Sr2LaTaO6 (P4/mmm)

This crystal was built from Sr2BiTaO6 (P4/mmm; itself made from SrTiO3 by substitution) by replacing Bi by La.

Method
We optimised the atoms and lattice with plane-wave PBE in VASP, keeping the symmetry. For comparison we relaxed it with the machine-learned potential SevenNet-0.

Computing times, on virtual CPUs of a shared server
Method | k-points | One run
PBE (VASP) | 7×7×4 | 3 min on 1 CPU
TPSS (VASP) | 7×7×4 | 5.6 min on 2 CPUs
SevenNet-0 | n/a | under 1 s on 1 CPU
One run is the wall time to compute the 10-atom cell from scratch, at fixed geometry with those k-points, plus any analysis of its bands, orbitals and charges, which differs between methods.

A machine-learned potential finds that this structure, once disturbed, distorts and gains at least 259 meV per atom.

Structure
The crystal is tetragonal (P4/mmm). Its primitive cell in extended XYZ format, in Å:
10
Lattice="4.3468 0 0 0 4.3468 0 0 0 8.7142" pbc="T T T"
O 0 2.173 0
O 2.173 0 0
O 2.173 2.173 6.271
O 0 2.173 4.357
O 2.173 0 4.357
O 2.173 2.173 2.443
Sr 0 0 6.622
Sr 0 0 2.092
Ta 2.173 2.173 4.357
La 2.173 2.173 0

La has 6 O at 2.17 to 2.44 Å; Ta has 6 O at 1.91 to 2.17 Å.

Properties
Formation energy (eV/atom): PBE gives −2.768, SevenNet-0 gives −2.828
Volume per atom (Å³): PBE gives 16.47, SevenNet-0 gives 16.20

It has no band gap in PBE.

Stability
At 0 K, SevenNet-0 finds it unstable, with imaginary vibration at the zone centre (down to 261i cm⁻¹).